Relaxed structures: CdTe

Biaxial strain was applied to CdTe in the (11-20) plane. Positive strain is tensile. The atoms and the rest of the lattice relaxed, so that the only stress is the imposed one.

CdTe (P63mc), relaxed in MS1 (VASP):
{"group": "P6_3mc", "cell": {"a": 4.623, "c": 7.595}, "sites": [["Cd", "2b", "1/3", "2/3", 0.0003], ["Te", "2b", "1/3", "2/3", 0.374]]}

CdTe (P63mc), -0.75% biaxial strain in the (11-20) plane, relaxed in r2SCAN (VASP):
{"group": "Cmc2_1", "cell": {"a": 4.668, "b": 7.963, "c": 7.54}, "sites": [["Cd", "4a", 0, 0.3341, 0.0008], ["Te", "4a", 0, 0.3305, 0.6249]]}

CdTe (P63mc), -0.75% biaxial strain in the (11-20) plane, relaxed in PBEsol (Quantum ESPRESSO):
{"group": "Cmc2_1", "cell": {"a": 4.629, "b": 7.894, "c": 7.474}, "sites": [["Cd", "4a", 0, 0.3341, 0.0008], ["Te", "4a", 0, 0.3305, 0.6249]]}

CdTe (P63mc), -0.75% biaxial strain in the (11-20) plane, relaxed in MS1 (VASP):
{"group": "Cmc2_1", "cell": {"a": 4.653, "b": 7.947, "c": 7.537}, "sites": [["Cd", "4a", 0, 0.3386, 0.0002], ["Te", "4a", 0, 0.327, 0.6255]]}

CdTe (P63mc), +0.75% biaxial strain in the (11-20) plane, relaxed in r2SCAN (VASP):
{"group": "Cmc2_1", "cell": {"a": 4.598, "b": 8.083, "c": 7.654}, "sites": [["Cd", "4a", 0, 0.3329, 0.4993], ["Te", "4a", 0, 0.3357, 0.1264]]}

CdTe (P63mc), +0.75% biaxial strain in the (11-20) plane, relaxed in PBEsol (Quantum ESPRESSO):
{"group": "Cmc2_1", "cell": {"a": 4.558, "b": 8.013, "c": 7.587}, "sites": [["Cd", "4a", 0, 0.3329, 0.4993], ["Te", "4a", 0, 0.3358, 0.1264]]}

CdTe (P63mc), +0.75% biaxial strain in the (11-20) plane, relaxed in MS1 (VASP):
{"group": "Cmc2_1", "cell": {"a": 4.592, "b": 8.067, "c": 7.651}, "sites": [["Cd", "4a", 0, 0.3342, 0.4991], ["Te", "4a", 0, 0.3345, 0.1266]]}

CdTe (P63mc), +1.5% biaxial strain in the (11-20) plane, relaxed in r2SCAN (VASP):
{"group": "Cmc2_1", "cell": {"a": 4.566, "b": 8.143, "c": 7.711}, "sites": [["Cd", "4a", 0, 0.3327, 0.4987], ["Te", "4a", 0, 0.3377, 0.127]]}

CdTe (P63mc), +1.5% biaxial strain in the (11-20) plane, relaxed in PBEsol (Quantum ESPRESSO):
{"group": "Cmc2_1", "cell": {"a": 4.525, "b": 8.073, "c": 7.643}, "sites": [["Cd", "4a", 0, 0.3327, 0.4987], ["Te", "4a", 0, 0.3379, 0.127]]}

CdTe (P63mc), +1.5% biaxial strain in the (11-20) plane, relaxed in MS1 (VASP):
{"group": "Cmc2_1", "cell": {"a": 4.562, "b": 8.127, "c": 7.708}, "sites": [["Cd", "4a", 0, 0.3357, 0.4986], ["Te", "4a", 0, 0.3351, 0.1271]]}

CdTe (P63mc), +1.5% biaxial strain in the (11-20) plane, other dimensions held, relaxed in r2SCAN (VASP):
{"group": "Cmc2_1", "cell": {"a": 4.632, "b": 8.143, "c": 7.711}, "sites": [["Cd", "4a", 0, 0.3331, 0.4994], ["Te", "4a", 0, 0.3355, 0.1263]]}

CdTe (P63mc), +1.5% biaxial strain in the (11-20) plane, other dimensions held, relaxed in PBEsol (Quantum ESPRESSO):
{"group": "Cmc2_1", "cell": {"a": 4.592, "b": 8.073, "c": 7.643}, "sites": [["Cd", "4a", 0, 0.333, 0.4994], ["Te", "4a", 0, 0.3356, 0.1263]]}

CdTe (P63mc), +1.5% biaxial strain in the (11-20) plane, other dimensions held, relaxed in MS1 (VASP):
{"group": "Cmc2_1", "cell": {"a": 4.623, "b": 8.127, "c": 7.708}, "sites": [["Cd", "4a", 0, 0.3346, 0.4992], ["Te", "4a", 0, 0.3343, 0.1265]]}
